Relaxed structures: Sr2CuO3

In Sr2CuO3, every Sr atom was replaced by Ca or Ba. Each began in the structure of Sr2CuO3, and the atoms and the lattice relaxed within its symmetry.

Sr2CuO3 (Immm), relaxed in LDA (GPAW):
{"group": "Immm", "cell": {"a": 3.446, "b": 3.872, "c": 12.384}, "sites": [["Cu", "2a", 0, 0, 0], ["O", "2d", 0, 0.5, 0], ["O", "4i", 0, 0, 0.1547], ["Sr", "4i", 0, 0, 0.3529]]}

Sr2CuO3 (Immm), relaxed in MS-B86bl (VASP):
{"group": "Immm", "cell": {"a": 3.566, "b": 3.983, "c": 12.703}, "sites": [["Cu", "2a", 0, 0, 0], ["O", "2d", 0, 0.5, 0], ["O", "4i", 0, 0, 0.154], ["Sr", "4i", 0, 0, 0.3539]]}

Ca2CuO3 (Immm), relaxed in LDA (GPAW):
{"group": "Immm", "cell": {"a": 3.185, "b": 3.742, "c": 11.899}, "sites": [["Ca", "4i", 0, 0, 0.3508], ["Cu", "2a", 0, 0, 0], ["O", "2d", 0, 0.5, 0], ["O", "4i", 0, 0, 0.1606]]}

Ca2CuO3 (Immm), relaxed in MS-B86bl (VASP):
{"group": "Immm", "cell": {"a": 3.311, "b": 3.841, "c": 12.234}, "sites": [["Ca", "4i", 0, 0, 0.3516], ["Cu", "2a", 0, 0, 0], ["O", "2d", 0, 0.5, 0], ["O", "4i", 0, 0, 0.1595]]}

Ba2CuO3 (Immm), relaxed in MS-B86bl (VASP):
{"group": "Immm", "cell": {"a": 3.83, "b": 4.16, "c": 13.12}, "sites": [["Ba", "4i", 0, 0, 0.3553], ["Cu", "2a", 0, 0, 0], ["O", "2d", 0, 0.5, 0], ["O", "4i", 0, 0, 0.1474]]}

Ca2CuO3 (Immm), held on the lattice of Sr2CuO3, relaxed in r2SCAN (VASP):
{"group": "Immm", "cell": {"a": 3.516, "b": 3.934, "c": 12.625}, "sites": [["Ca", "4i", 0, 0, 0.3518], ["Cu", "2a", 0, 0, 0], ["O", "2d", 0, 0.5, 0], ["O", "4i", 0, 0, 0.1577]]}

Ca2CuO3 (Immm), held on the lattice of Sr2CuO3, relaxed in PBEsol (VASP):
{"group": "Immm", "cell": {"a": 3.495, "b": 3.916, "c": 12.514}, "sites": [["Ca", "4i", 0, 0, 0.3517], ["Cu", "2a", 0, 0, 0], ["O", "2d", 0, 0.5, 0], ["O", "4i", 0, 0, 0.158]]}

Ca2CuO3 (Immm), held on the lattice of Sr2CuO3, relaxed in LDA (GPAW):
{"group": "Immm", "cell": {"a": 3.446, "b": 3.872, "c": 12.385}, "sites": [["Ca", "4i", 0, 0, 0.3515], ["Cu", "2a", 0, 0, 0], ["O", "2d", 0, 0.5, 0], ["O", "4i", 0, 0, 0.1582]]}

Ca2CuO3 (Immm), held on the lattice of Sr2CuO3, relaxed in MS-B86bl (VASP):
{"group": "Immm", "cell": {"a": 3.566, "b": 3.983, "c": 12.704}, "sites": [["Ca", "4i", 0, 0, 0.3527], ["Cu", "2a", 0, 0, 0], ["O", "2d", 0, 0.5, 0], ["O", "4i", 0, 0, 0.1573]]}
